Relaxed structures: Pt2S2SeTe

One point defect at a time was put into Pt2S2SeTe: S vacancy (site 2 of 4); Se vacancy (site 1 of 2); S-on-Pt antisite (next to 3 S, 1 Se and 2 Te). The perfect cell has 36 atoms. Its lattice was held, and the atoms relaxed.

Pt2S2SeTe (Cm), relaxed in r2SCAN+D3(BJ):
{"group": "Cm", "cell": {"a": 12.325, "b": 3.71, "c": 12.428, "beta": 117.4}, "sites": [["Pt", "2a", 0.0088, 0.5, 0.5057], ["Pt", "2a", 0.249, 0.5, 0.2522], ["Pt", "2a", 0.2559, 0, 0.7494], ["Pt", "2a", 0.4896, 0.5, 0.9881], ["S", "2a", 0.0387, 0, 0.6416], ["S", "2a", 0.2709, 0.5, 0.8811], ["S", "2a", 0.4737, 0, 0.8534], ["S", "2a", 0.4745, 0.5, 0.3671], ["Se", "2a", 0.2208, 0, 0.0999], ["Se", "2a", 0.2424, 0.5, 0.6096], ["Te", "2a", 0.0074, 0.5, 0.1434], ["Te", "2a", 0.2684, 0, 0.4084]]}

Pt2S2SeTe (Cm), relaxed in rVV10:
{"group": "Cm", "cell": {"a": 12.339, "b": 3.798, "c": 12.391, "beta": 115.75}, "sites": [["Pt", "2a", 0.0088, 0.5, 0.5065], ["Pt", "2a", 0.2498, 0.5, 0.2505], ["Pt", "2a", 0.2551, 0, 0.7511], ["Pt", "2a", 0.4896, 0.5, 0.987], ["S", "2a", 0.0368, 0, 0.6443], ["S", "2a", 0.2695, 0.5, 0.8851], ["S", "2a", 0.4735, 0, 0.8505], ["S", "2a", 0.4767, 0.5, 0.3661], ["Se", "2a", 0.2226, 0, 0.0959], ["Se", "2a", 0.2434, 0.5, 0.6093], ["Te", "2a", 0.0071, 0.5, 0.1448], ["Te", "2a", 0.267, 0, 0.4087]]}

A neutral S vacancy (site 2 of 4) in Pt2S2SeTe (Cm), 36-atom cell, relaxed in r2SCAN+D3(BJ):
35
Lattice="6.1576 -5.5656 -0.2408 -6.1576 -5.5656 0.2408 -6.1461 0 -10.8018" pbc="T T T"
Se -2.068 -5.582 -9.892
Se -8.226 -3.695 -9.651
Se -8.249 -7.421 -9.625
Te -5.35 -1.855 -9.306
Te -5.344 -9.255 -9.212
Te -5.344 -5.586 -9.212
Pt -1.487 -7.421 -8.217
Pt -1.503 -3.715 -8.208
Pt -7.66 -5.561 -7.968
S -3.576 -7.421 -6.863
S -3.588 -3.726 -6.852
S -9.745 -5.55 -6.612
Te -0.79 -5.568 -6.504
Te -6.963 -7.421 -6.261
Te -6.947 -3.708 -6.263
Pt -3.156 -9.267 -5.328
Pt -3.156 -5.575 -5.328
Pt -3.168 -1.855 -5.344
Se 0.749 -7.421 -4.343
Se 0.763 -3.673 -4.299
Se -5.395 -5.603 -4.058
S 3.464 -5.574 -4.093
S -2.653 -7.421 -3.871
S -2.694 -3.702 -3.852
Pt 1.458 -5.562 -2.825
Pt -4.7 -3.714 -2.584
Pt -4.68 -7.421 -2.511
S -0.572 -9.289 -1.586
S -0.572 -5.552 -1.586
S 2.108 -7.421 -1.414
S 2.068 -3.697 -1.38
S -4.09 -5.579 -1.14
Pt 0.071 -7.421 -0.121
Pt 0.089 -3.739 -0.146
Pt -6.068 -5.537 0.095

A neutral S vacancy (site 2 of 4) in Pt2S2SeTe (Cm), 36-atom cell, relaxed in rVV10:
35
Lattice="6.1606 -5.6975 -0.3363 -6.1606 -5.6975 0.3363 -5.9834 0 -10.8507" pbc="T T T"
Se -1.96 -5.712 -10.033
Se -8.151 -7.597 -9.665
Se -8.121 -3.783 -9.697
Te -5.202 -1.899 -9.346
Te -5.188 -9.463 -9.227
Te -5.188 -5.73 -9.227
Pt -1.379 -7.597 -8.324
Pt -1.398 -3.801 -8.309
Pt -7.558 -5.694 -7.972
S -3.506 -7.597 -6.915
S -3.521 -3.814 -6.897
S -9.682 -5.681 -6.561
Te -0.672 -5.701 -6.579
Te -6.852 -7.597 -6.23
Te -6.832 -3.795 -6.243
Pt -3.089 -1.899 -5.358
Pt -3.068 -9.489 -5.345
Pt -3.068 -5.705 -5.345
Se 0.792 -7.597 -4.411
Se 0.818 -3.755 -4.369
S 3.559 -5.708 -4.17
Se -5.343 -5.741 -4.033
S -2.541 -7.597 -3.87
S -2.601 -3.787 -3.834
Pt 1.515 -5.692 -2.867
Pt -4.616 -7.597 -2.456
Pt -4.646 -3.803 -2.531
S -0.565 -9.508 -1.628
S -0.565 -5.685 -1.628
S 2.163 -7.597 -1.424
S 2.119 -3.779 -1.391
S -4.042 -5.717 -1.055
Pt 0.084 -3.834 -0.16
Pt 0.064 -7.597 -0.136
Pt -6.076 -5.662 0.176

A neutral Se vacancy (site 1 of 2) in Pt2S2SeTe (Cm), 36-atom cell, relaxed in r2SCAN+D3(BJ):
35
Lattice="6.1576 -5.5656 -0.2408 -6.1576 -5.5656 0.2408 -6.1461 0 -10.8018" pbc="T T T"
Se -2.094 -5.603 -9.841
Se -8.252 -7.383 -9.6
Te -5.312 -9.276 -9.285
Te -5.41 -5.536 -9.253
Te -5.41 -1.884 -9.253
Pt -1.5 -7.416 -8.183
Pt -1.464 -3.71 -8.192
Pt -7.658 -5.571 -7.942
S -3.557 -7.43 -6.858
S -3.534 -3.71 -6.856
S -9.715 -5.556 -6.617
Te -0.745 -5.552 -6.478
Te -6.939 -3.71 -6.285
Te -6.902 -7.435 -6.237
Pt -3.132 -9.276 -5.336
Pt -3.12 -5.568 -5.333
Pt -3.12 -1.853 -5.333
Se 0.77 -3.71 -4.369
Se 0.787 -7.405 -4.345
Se -5.37 -5.581 -4.105
S 3.482 -5.562 -4.085
S -2.675 -7.424 -3.844
S -2.681 -3.71 -3.841
Pt 1.459 -5.56 -2.811
Pt -4.699 -7.426 -2.571
Pt -4.71 -3.71 -2.584
S -0.606 -9.276 -1.602
S -0.603 -5.546 -1.586
S -0.603 -1.875 -1.586
S 2.067 -7.43 -1.389
S 2.112 -3.71 -1.412
S -4.09 -5.557 -1.148
Pt 0.032 -7.416 -0.137
Pt 0.046 -3.71 -0.137
Pt -6.126 -5.571 0.104

A neutral Se vacancy (site 1 of 2) in Pt2S2SeTe (Cm), 36-atom cell, relaxed in rVV10:
35
Lattice="6.1606 -5.6975 -0.3363 -6.1606 -5.6975 0.3363 -5.9834 0 -10.8507" pbc="T T T"
Se -1.997 -5.74 -9.986
Se -8.158 -7.554 -9.649
Te -5.161 -9.496 -9.308
Te -5.271 -5.663 -9.279
Te -5.271 -1.934 -9.279
Pt -1.407 -7.59 -8.284
Pt -1.37 -3.798 -8.304
Pt -7.567 -5.704 -7.948
S -3.489 -7.607 -6.903
S -3.476 -3.798 -6.904
S -9.649 -5.687 -6.566
Te -0.636 -5.673 -6.549
Te -6.828 -3.798 -6.269
Te -6.796 -7.621 -6.213
Pt -3.043 -9.496 -5.352
Pt -3.04 -5.699 -5.348
Pt -3.04 -1.898 -5.348
Se 0.837 -7.578 -4.413
Se 0.833 -3.798 -4.436
S 3.588 -5.698 -4.167
Se -5.323 -5.716 -4.077
S -2.572 -7.596 -3.831
S -2.588 -3.798 -3.824
Pt 1.53 -5.695 -2.85
Pt -4.631 -7.599 -2.514
Pt -4.655 -3.798 -2.529
S -0.602 -9.496 -1.641
S -0.586 -5.673 -1.632
S -0.586 -1.924 -1.632
S 2.126 -7.61 -1.394
S 2.195 -3.798 -1.429
S -4.034 -5.684 -1.058
Pt 0.026 -7.59 -0.15
Pt 0.044 -3.798 -0.158
Pt -6.135 -5.705 0.186

A neutral S-on-Pt antisite (next to 3 S, 1 Se and 2 Te) in Pt2S2SeTe (Cm), 36-atom cell, relaxed in r2SCAN+D3(BJ):
36
Lattice="6.1576 -5.5656 -0.2408 -6.1576 -5.5656 0.2408 -6.1461 0 -10.8018" pbc="T T T"
Se -2.254 -5.566 -9.85
Se -8.227 -7.411 -9.613
Se -8.227 -3.72 -9.613
Te -5.327 -9.329 -9.248
Te -5.317 -5.566 -9.223
Te -5.327 -1.802 -9.248
Pt -1.512 -7.406 -8.221
Pt -1.512 -3.725 -8.221
Pt -7.653 -5.566 -7.95
S -3.57 -7.443 -6.866
S -3.57 -3.688 -6.866
S -9.725 -5.566 -6.574
Te -0.806 -5.566 -6.504
Te -6.927 -7.439 -6.275
Te -6.927 -3.692 -6.275
Pt -3.125 -9.272 -5.32
Pt -3.171 -5.566 -5.346
Pt -3.125 -1.859 -5.32
Se 0.794 -7.417 -4.326
Se 0.794 -3.714 -4.326
Se -5.409 -5.566 -4.106
S 3.503 -5.566 -4.076
S -2.685 -7.392 -3.845
S -2.685 -3.739 -3.845
Pt 1.495 -5.566 -2.81
Pt -4.709 -7.422 -2.573
Pt -4.709 -3.709 -2.573
S -0.627 -9.144 -1.671
S -0.627 -1.987 -1.671
S -0.543 -5.566 -1.553
S 2.117 -7.433 -1.389
S 2.117 -3.698 -1.389
S -4.077 -5.566 -1.125
Pt 0.081 -7.429 -0.13
Pt 0.081 -3.702 -0.13
S -6.177 -5.566 0.078

A neutral S-on-Pt antisite (next to 3 S, 1 Se and 2 Te) in Pt2S2SeTe (Cm), 36-atom cell, relaxed in rVV10:
36
Lattice="6.1606 -5.6975 -0.3363 -6.1606 -5.6975 0.3363 -5.9834 0 -10.8507" pbc="T T T"
Se -2.14 -5.697 -9.973
Se -8.133 -7.587 -9.654
Se -8.133 -3.808 -9.654
Te -5.18 -9.53 -9.264
Te -5.171 -5.697 -9.252
Te -5.18 -1.865 -9.264
Pt -1.406 -7.588 -8.313
Pt -1.406 -3.807 -8.313
Pt -7.556 -5.697 -7.954
S -3.505 -7.621 -6.91
S -3.505 -3.774 -6.91
Te -0.686 -5.697 -6.568
S -9.659 -5.697 -6.525
Te -6.814 -7.609 -6.244
Te -6.814 -3.786 -6.244
Pt -3.083 -5.697 -5.357
Pt -3.043 -9.495 -5.335
Pt -3.043 -1.9 -5.335
Se 0.842 -7.591 -4.404
Se 0.842 -3.804 -4.404
S 3.602 -5.697 -4.155
Se -5.354 -5.697 -4.082
S -2.584 -7.573 -3.83
S -2.584 -3.822 -3.83
Pt 1.552 -5.697 -2.855
Pt -4.645 -7.6 -2.523
Pt -4.645 -3.795 -2.523
S -0.612 -9.356 -1.72
S -0.612 -2.039 -1.72
S -0.541 -5.697 -1.604
S 2.173 -7.603 -1.4
S 2.173 -3.792 -1.4
S -3.991 -5.697 -1.067
Pt 0.07 -7.601 -0.147
Pt 0.07 -3.794 -0.147
S -6.185 -5.697 0.181
